Relaxed structures: Ag2HgCl3I

In Ag2HgCl3I, every Ag atom was replaced by Li, Na or Au. Each began in the structure of Ag2HgCl3I, and the atoms and the lattice relaxed within its symmetry.

Ag2HgCl3I (P1), relaxed in PBEsol (our DFT code):
7
Lattice="5.8363 -0.0326 0.06 -0.2665 5.9338 0.0614 -2.5934 -2.6044 5.9606" pbc="T T T"
Cl 1.292 1.573 1.497
Cl 4.104 4.363 1.598
Ag 0.003 3.198 2.989
I 1.972 -0.98 4.174
Cl -1.294 1.858 4.73
Hg 0.26 0.187 5.912
Ag 2.868 3.278 6.07

Ag2HgCl3I (P1), relaxed in LDA (VASP):
7
Lattice="5.5764 -0.0162 0.0016 -0.2395 5.8866 0.0721 -2.5431 -2.5815 5.8494" pbc="T T T"
Ag 5.475 -0.003 0.031
Cl 1.287 1.536 1.516
Cl 3.881 4.396 1.55
Ag -0.017 3.131 2.946
I 1.888 -0.939 3.996
Cl -1.37 1.826 4.589
Hg 0.209 0.189 5.753

Li2HgCl3I (P1), relaxed in PBEsol (our DFT code):
7
Lattice="5.6024 -0.043 0.0111 -0.2669 5.8449 0.0435 -2.5325 -2.5791 5.8141" pbc="T T T"
Li 0.141 -0.072 0.209
Cl 1.168 1.637 1.459
Cl 4.035 4.351 1.48
Li -0.242 2.983 2.771
I 1.837 -1.155 4.062
Cl -1.348 1.962 4.564
Hg 0.202 0.245 5.645

Li2HgCl3I (P1), relaxed in LDA (VASP):
7
Lattice="5.3676 -0.0454 -0.051 -0.2573 5.8036 0.0539 -2.4902 -2.5515 5.6887" pbc="T T T"
Li 0.163 -0.059 0.232
Cl 3.833 4.362 1.417
Cl 1.161 1.603 1.486
Li -0.263 2.951 2.704
I 1.755 -1.146 3.913
Cl -1.437 1.945 4.409
Hg 0.114 0.251 5.462

Li2HgCl3I (P1), relaxed in rev-vdW-DF2 (CP2K):
7
Lattice="5.6161 -0.0473 -0.0408 -0.2717 5.9228 0.0276 -2.5859 -2.6307 5.8575" pbc="T T T"
Li 0.159 -0.066 0.208
Cl 1.206 1.62 1.512
Cl 4.043 4.459 1.456
Li -0.269 2.999 2.763
I 1.829 -1.193 4.045
Cl -1.469 1.949 4.512
Hg 0.133 0.245 5.651

Au2HgCl3I (started in P1), relaxed in PBEsol (our DFT code) (doubtful: it relaxed to a cell whose proportions differ from the given one's by over 8%):
{"group": "Cm", "cell": {"a": 12.336, "b": 5.705, "c": 6.566, "beta": 117.07}, "sites": [["Au", "2a", 0.2098, 0, 0.0047], ["Au", "2a", 0.4665, 0, 0.2166], ["Cl", "2a", 0.091, 0.5, 0.0434], ["Cl", "2a", 0.1112, 0, 0.6126], ["Cl", "2a", 0.3624, 0.5, 0.9005], ["Hg", "2a", 0.1725, 0.5, 0.5811], ["I", "2a", 0.3413, 0, 0.4399]]}

Na2HgCl3I (P1), held on the lattice of Ag2HgCl3I, relaxed in r2SCAN (our DFT code):
7
Lattice="5.9098 0.0057 -0.0042 -0.2314 5.9384 0.0352 -2.711 -2.6555 6.1633" pbc="T T T"
Na 0.395 -0.034 0.289
Cl 4.017 4.691 1.45
Cl 1.597 1.841 1.643
Na -0.479 2.95 2.855
I 1.789 -1.213 4.326
Cl -1.537 1.571 4.78
Hg 0.357 0.319 5.983

Na2HgCl3I (P1), held on the lattice of Ag2HgCl3I, relaxed in PBEsol (our DFT code):
7
Lattice="5.8376 -0.0327 0.0607 -0.2667 5.9335 0.0611 -2.5932 -2.6046 5.9597" pbc="T T T"
Na 0.507 0.034 0.28
Cl 3.952 4.724 1.448
Cl 1.666 1.849 1.741
Na -0.554 2.913 2.723
I 1.759 -1.256 4.209
Cl -1.541 1.508 4.671
Hg 0.443 0.407 5.815

Na2HgCl3I (P1), held on the lattice of Ag2HgCl3I, relaxed in LDA (VASP):
7
Lattice="5.6722 -0.0218 0.0203 -0.2494 5.7812 0.057 -2.5645 -2.5469 5.8638" pbc="T T T"
Na 0.696 -0.005 0.379
Cl 3.846 4.743 1.376
Cl 1.669 1.912 1.775
Na -0.721 2.736 2.582
I 1.621 -1.343 4.108
Cl -1.634 1.407 4.571
Hg 0.457 0.465 5.641
